Relaxed structures: HfIrCoIn

In HfIrCoIn, a fraction x of the In atoms was replaced by Zn. Every composition used one cell of 16 atoms with 4 of these sites, and the atoms and the lattice relaxed.

Hf2Ir2Co2ZnIn (P-4m2), spin-polarized, relaxed in PBEsol (VASP):
{"group": "P-4m2", "cell": {"a": 4.395, "c": 6.225}, "sites": [["Co", "2g", 0, 0.5, 0.7414], ["Hf", "1a", 0, 0, 0], ["Hf", "1c", 0.5, 0.5, 0.5], ["In", "1b", 0.5, 0.5, 0], ["Ir", "2g", 0, 0.5, 0.2575], ["Zn", "1d", 0, 0, 0.5]]}

HfIrCoZn (F-43m), relaxed in PBEsol (VASP):
{"group": "F-43m", "cell": {"a": 6.104}, "sites": [["Co", "4c", 0.25, 0.25, 0.25], ["Hf", "4a", 0, 0, 0], ["Ir", "4d", 0.25, 0.25, 0.75], ["Zn", "4b", 0, 0, 0.5]]}
